Computed properties of NaTlBr2Cl2 (Cm)

NaTlBr2Cl2 was derived from LiTlCl4 (C2/m) by making a 1 + 1 superlattice of Cl and Br (100) planes ({0001} on the underlying hexagonal axes), then replacing Li by Na.

Method
VASP relaxed the cell in HSE06+D3, with PBE PAW potentials (Na_pv, Cl, Br, Tl_d), a 520 eV cutoff, Gaussian smearing of 0.02 eV, 25% exact exchange screened at 0.2 1/Å, and energies, forces and stresses corrected to twice the k-points along each axis by r2SCAN's change. A copy was also relaxed with r2SCAN+D3(BJ) (VASP) and the machine-learned potential PET-OMat-S+D3(BJ).

Computing times, on virtual CPUs of a shared Intel Xeon server
Method | k-points | One run
HSE06+D3 (VASP) | 4×3×4 | 6.2 min on 8 CPUs
r2SCAN+D3(BJ) (VASP) | 7×4×7 | 4.5 min on 1 CPU
r2SCAN (VASP) | 7×4×7 | 8.5 min on 1 CPU
B1WC (VASP) | 4×3×4 | 1.7 min on 12 CPUs
PET-OMat-S+D3(BJ) | n/a | under 1 s on 1 CPU
One run is the wall time to compute the 6-atom cell from scratch, at fixed geometry with those k-points, plus any analysis of its bands, orbitals and charges, which differs between methods. Semilocal runs correct the energies, forces and stresses of HSE06+D3 (VASP) for a coarse k-mesh, and a single run's time leaves them out.

Spin-orbit coupling is left out of the properties listed below, though the crystal holds Tl. The formation energy's elemental references include the Br2 molecule. HSE06+D3 (VASP): In tests on layered crystals, this functional mostly had a layer's own lattice within 1%, but put the layers 2 to 3% too far apart. The HSE06+D3 k-mesh is coarse, which can put its gap about 0.05 eV off.

Properties
Method | Band gap (eV) | Formation energy (eV/atom) | Volume per atom (Å³) | Bulk modulus (GPa)
HSE06+D3 | 2.87 | n/a | 29.10 | n/a
r2SCAN+D3(BJ) | 1.99 | −1.258 | 28.07 | n/a
PET-OMat-S+D3(BJ) | n/a | −1.233 | 28.19 | 16

In HSE06+D3 the gap is direct; the valence edge is mainly Br p; the conduction edge is mainly Tl s and Br p.

Stability
At 0 K, PET-OMat-S+D3(BJ) finds no imaginary vibration in a supercell of 24 atoms.

Structure
{"space_group": "Cm (No. 8)", "abc_angstrom": [13.825, 4.092, 7.034], "angles": [90, 118.64, 90], "sites": [["Na", "2a", 0.0241, 0, 0.0233], ["Br", "2a", 0.8645, 0, 0.2047], ["Cl", "2a", 0.1201, 0, 0.7556], ["Cl", "2a", 0.6159, 0, 0.3235], ["Br", "2a", 0.3811, 0, 0.699], ["Tl", "2a", 0.4943, 0, 0.4939]]}